Relaxed structures: Ag3Cu7

The amount of Mg in Ag3Cu7 was varied, by putting it in place of one Ag atom (next to 9 Ag and 3 Cu) in cells of 30 and 20 atoms. In each cell the atoms and the lattice relaxed.

Ag3Cu7 (R-3m), relaxed in PBEsol:
{"group": "R-3m", "cell": {"a": 2.676, "c": 63.464}, "sites": [["Ag", "3b", 0, 0, 0.5], ["Ag", "6c", 0, 0, 0.2057], ["Cu", "3a", 0, 0, 0], ["Cu", "6c", 0, 0, 0.0926], ["Cu", "6c", 0, 0, 0.3025], ["Cu", "6c", 0, 0, 0.3951]]}

Mg substituting for Ag (next to 9 Ag and 3 Cu) in Ag3Cu7 (R-3m), 11.1% Mg, relaxed in r2SCAN:
30
Lattice="-4.0296 -2.3265 -0.0071 4.0332 -2.3328 0.0036 1.3713 0.7917 21.3459" pbc="T T T"
Cu -1.342 -2.33 -0.005
Cu 1.344 -2.33 -0.001
Cu -2.686 -1.551 1.961
Cu 0.002 -1.551 1.965
Cu 2.691 -1.556 1.968
Cu 0.005 -3.103 3.933
Cu -1.342 -0.775 3.932
Cu 1.348 -0.777 3.937
Cu -1.338 -2.326 5.894
Cu 1.35 -2.328 5.898
Cu 0.003 0.002 5.892
Ag 2.697 -1.552 8.145
Ag -2.68 -1.547 8.137
Ag 0.008 -1.548 8.141
Ag 0.019 -3.095 10.677
Ag -1.328 -0.767 10.677
Ag 1.362 -0.769 10.681
Ag -1.321 -2.316 13.216
Ag 1.367 -2.319 13.22
Mg 0.022 0.012 13.165
Cu -2.664 -1.538 15.439
Cu 0.025 -1.538 15.443
Cu 2.714 -1.543 15.446
Cu 0.028 -3.097 17.406
Cu -1.314 -0.759 17.406
Cu 1.365 -0.76 17.409
Cu -1.315 -2.313 19.369
Cu 1.372 -2.315 19.373
Cu 0.026 0.015 19.38
Cu -2.657 -1.534 21.336

Mg substituting for Ag (next to 9 Ag and 3 Cu) in Ag3Cu7 (R-3m), 11.1% Mg, relaxed in PBEsol:
30
Lattice="-4.0044 -2.312 -0.0072 4.0082 -2.3185 0.0036 1.3635 0.7872 21.2058" pbc="T T T"
Cu -4.004 -2.311 -0.008
Cu -1.334 -2.316 -0.003
Cu 1.336 -2.316 0.001
Cu -2.669 -1.541 1.96
Cu 0.002 -1.541 1.964
Cu 2.675 -1.546 1.968
Cu 0.006 -3.083 3.929
Cu -1.333 -0.77 3.928
Cu 1.341 -0.772 3.933
Cu -1.328 -2.311 5.888
Cu 1.343 -2.313 5.891
Cu 0.004 0.002 5.885
Ag -2.663 -1.537 8.107
Ag 0.009 -1.537 8.111
Ag 2.682 -1.542 8.114
Ag 0.019 -3.074 10.6
Ag -1.321 -0.763 10.599
Ag 1.355 -0.765 10.604
Mg 0.021 0.012 13.042
Ag -1.313 -2.302 13.102
Ag 1.358 -2.305 13.106
Cu -2.645 -1.527 15.31
Cu 0.024 -1.532 15.313
Cu 2.694 -1.532 15.317
Cu 0.028 -3.079 17.274
Cu -1.305 -0.753 17.274
Cu 1.355 -0.755 17.277
Cu -1.307 -2.299 19.234
Cu 1.364 -2.301 19.238
Cu 0.027 0.015 19.245

Mg substituting for Ag (next to 9 Ag and 3 Cu) in Ag3Cu7 (R-3m), 16.7% Mg, relaxed in r2SCAN:
20
Lattice="1.3523 2.3423 0 -2.7047 0 0 -1.3523 -0.7808 42.3863" pbc="T T T"
Cu -2.705 0 0.013
Cu -1.352 0.781 1.963
Cu 0 1.562 3.917
Cu -2.705 0 5.868
Ag -1.352 0.781 8.107
Ag 0 1.562 10.642
Mg -2.705 0 13.095
Cu -1.352 0.781 15.293
Cu 0 1.562 17.269
Cu -2.705 0 19.225
Cu -1.352 0.781 21.177
Cu 0 1.562 23.127
Cu -2.705 0 25.082
Cu -1.352 0.781 27.034
Ag 0 1.562 29.273
Ag -2.705 0 31.79
Ag -1.352 0.781 34.307
Cu 0 1.562 36.544
Cu -2.705 0 38.496
Cu -1.352 0.781 40.45

Mg substituting for Ag (next to 9 Ag and 3 Cu) in Ag3Cu7 (R-3m), 16.7% Mg, relaxed in PBEsol:
20
Lattice="1.3429 2.3259 0 -2.6857 0 0 -1.3429 -0.7753 42.164" pbc="T T T"
Cu 0 0 0.005
Cu -1.343 0.775 1.954
Cu 0 1.551 3.908
Cu -2.686 0 5.859
Ag -1.343 0.775 8.077
Ag 0 1.551 10.569
Mg -2.686 0 12.997
Cu -1.343 0.775 15.193
Cu 0 1.551 17.167
Cu -2.686 0 19.124
Cu -1.343 0.775 21.077
Cu 0 1.551 23.028
Cu -2.686 0 24.984
Cu -1.343 0.775 26.937
Ag 0 1.551 29.154
Ag -2.686 0 31.627
Ag -1.343 0.775 34.099
Cu 0 1.551 36.314
Cu -2.686 0 38.266
Cu -1.343 0.775 40.219
